Pb3Si (Pmma)

This crystal was built from Ge3Si (Pmma; itself made from Ge by substitution) by replacing Ge by Pb.

We optimised the atoms and lattice with plane-wave r2SCAN in our DFT code, keeping the symmetry. For comparison we relaxed it with the hybrid HSE06 (our DFT code) and PBEsol (our DFT code).

Computing times, on virtual CPUs of a shared AMD EPYC server
Method | k-points | One run
r2SCAN (our DFT code) | 8×8×3 | 81 s on 1 CPU
r2SCAN (VASP) | 8×8×3 | not given
PBEsol (our DFT code) | 8×8×3 | 65 s on 1 CPU
r2SCAN+SOC (our DFT code) | 8×8×3 | 76 s on 4 CPUs
HSE06 (our DFT code) | 8×8×3 | 59 s on 8 CPUs
One run is the wall time to compute the 8-atom cell from scratch, at fixed geometry with those k-points, plus any analysis of its bands, orbitals and charges, which differs between methods.

A machine-learned potential finds that this structure, once disturbed, distorts and gains at least 58 meV per atom. HSE06 tends to make a metal's bands too wide and its moments too large, so a GGA is often nearer to measurement. The density of states is a broadened average over interpolated bands, and can be 20% or more from the value at the Fermi level itself.

The crystal is orthorhombic (Pmma). Its primitive cell in POSCAR format:
Pb3Si
1.0
0 -4.6053 0
0 0 4.5526
-13.6431 0 0
Si Pb
2 6
Direct
0.25 0.5 0.6801
0.75 0.5 0.3199
0.75 0 0.9324
0.75 0.5 0.7903
0.25 0 0.5695
0.75 0 0.4305
0.25 0.5 0.2097
0.25 0 0.0676

Property | Method and value
Formation energy (eV/atom) | r2SCAN gives 0.324, HSE06 gives 0.381, PBEsol gives 0.417
Volume per atom (Å³) | r2SCAN gives 35.76, HSE06 gives 35.44, PBEsol gives 35.20
Bulk modulus (GPa) | HSE06 gives 36
Density of states at E_F (states/eV per atom) | r2SCAN gives 0.24, HSE06 gives 0.20, PBEsol gives 0.28
Shear modulus (GPa) | HSE06 gives 15
Debye temperature from elasticity (K) | HSE06 gives 142

It has no band gap in r2SCAN, and the states at the Fermi level are mainly Pb p. It has none in HSE06 either. BLYP in the program VASP disagrees on the volume per atom, giving 40.64 Å³. Local-orbital LDA in the program CP2K disagrees on the volume per atom, giving 32.25 Å³. SOGGA11 in the program VASP has no result, as it relaxes the crystal to another structure.

At 0 K, r2SCAN finds no imaginary vibration at the zone centre, though PBEsol finds a vibration that is very soft or unstable. In r2SCAN it is unstable against its elements.